HfTiIr2 (Imma)

HfTiIr2 was modelled from TiIr (Cmmm) by replacing 50% of the Ti by Hf in an ordered pattern.

We optimised the atoms and lattice with plane-wave r2SCAN in our DFT code, keeping the symmetry. For comparison we relaxed it with the hybrid HSE06 (our DFT code), PBEsol (our DFT code) and the machine-learned potential PET-OMat-S.

Computing times, on virtual CPUs of a shared AMD EPYC server
Method | k-points | One run
r2SCAN (our DFT code) | 8×8×8 | 1.9 min on 1 CPU
r2SCAN (VASP) | 8×8×8 | not given
PBEsol (our DFT code) | 8×8×8 | 55 s on 1 CPU
rMS-RPBEl (VASP) | 8×8×8 | not given
r2SCAN+SOC (our DFT code) | 8×8×8 | 95 s on 4 CPUs
HSE06 (our DFT code) | 7×7×7 | 48 s on 8 CPUs
PET-OMat-S | n/a | under 1 s on 1 CPU
One run is the wall time to compute the 8-atom cell from scratch, at fixed geometry with those k-points, plus any analysis of its bands, orbitals and charges, which differs between methods.

HSE06 tends to make a metal's bands too wide and its moments too large, so a GGA is often nearer to measurement. The density of states is a broadened average over interpolated bands, and can be 20% or more from the value at the Fermi level itself.

Property | r2SCAN | HSE06 | PBEsol | PET-OMat-S
Formation energy (eV/atom) | −0.952 | −1.036 | −0.846 | −0.881
Volume per atom (Å³) | 16.14 | 16.06 | 15.84 | 16.38
Bulk modulus (GPa) | n/a | 226 | 224 | 195
Density of states within 0.4 eV of E_F (states/eV per atom) | 0.60 | 0.33 | 0.71 | n/a
Shear modulus (GPa) | n/a | 81 | 65 | 53
Debye temperature from elasticity (K) | n/a | 300 | 270 | 245

It has no band gap in r2SCAN, and the states at the Fermi level are mainly Ti d and Ir d. It has none in HSE06 either.

At 0 K, r2SCAN finds no imaginary vibration at the zone centre. Its r2SCAN energy of mixing from TiIr and HfIr in the Cmmm structure is +20 meV/atom.

The crystal is orthorhombic (Imma). Its primitive cell in POSCAR format:
HfTiIr2
1.0
4.6678 0.0388 -2.9867
-4.6678 -0.0388 -2.9867
-0.6272 4.6257 -2.9867
Ti Hf Ir
2 2 4
Direct
0 0.2445 0.7555
0.5 0.2555 0.2445
0.5 0.7202 0.7798
0 0.7798 0.2202
0.5306 0.25 0.7194
0.0306 0.75 0.7194
0.9694 0.25 0.2806
0.4694 0.75 0.2806